Computed properties of LiSrAs (P4/nmm)

LiSrAs was modelled from LiSrP (P4/nmm) by replacing P by As.

Structure relaxed by r2SCAN in the program VASP. Also run on that structure: the hybrid HSE06 (VASP). Relaxed separately: PBEsol (VASP).

Computing times, on virtual CPUs of a shared Intel Xeon server
Method | k-points | One run
r2SCAN (VASP) | 6×6×4 | 1.9 min on 1 CPU
PBEsol (VASP) | 6×6×4 | 41 s on 1 CPU
SCAN (VASP) | 6×6×4 | 3.1 min on 1 CPU
HSE06 (VASP) | 4×4×2 | 2.7 min on 2 CPUs
DD-r2SCANH (VASP) | 4×4×2 | 9.5 min on 1 CPU
One run is the wall time to compute the 6-atom cell from scratch, at fixed geometry with those k-points, plus any analysis of its bands, orbitals and charges, which differs between methods. One run of DD-r2SCANH (VASP) leaves out the run for its permittivity.

For the thermal conductivity, force constants were fitted to randomly displaced supercells, with k-meshes of their own, for the phonons' Boltzmann equation with three-phonon, four-phonon and isotope scattering. The crystal is perfect, ordered and at its 0 K volume, and conduction and scattering by electrons are left out. With r2SCAN or PBEsol, half of about 90 measured crystals came within a fifth and nine in ten within a factor of 2, not counting the softest and most anharmonic, for which no value is given. Where no program gave Born charges under r2SCAN, PBEsol's were used, which in eleven tests changed a value by up to 4%. A learned potential lacks long-range dipole forces, and is typically 10 to 25% from DFT.

The crystal is tetragonal (P4/nmm). Its primitive cell in extended XYZ format, in Å:
6
Lattice="4.4753 0 0 0 4.4753 0 0 0 6.9931" pbc="T T T"
Li 0 0 0
Li 2.238 2.238 0
As 2.238 0 5.465
As 0 2.238 1.528
Sr 2.238 0 2.25
Sr 0 2.238 4.743

Property | r2SCAN | HSE06 | PBEsol
Band gap (eV) | 1.20 | 1.50 | 0.70
Formation energy (eV/atom) | −1.218 | n/a | −1.036
Volume per atom (Å³) | 23.34 | n/a | 22.78
Mean lattice thermal conductivity at 300 K (W/(m K)) | 5.24 | n/a | n/a
Bulk modulus (GPa) | n/a | n/a | 43

In r2SCAN the gap is direct; the valence edge is mainly As p; the conduction edge is mainly Sr d.

A sample of this composition has been made, with a cell that fits Pnma (Feng et al., 2013).

At 0 K, PBEsol finds no imaginary vibration at the zone centre.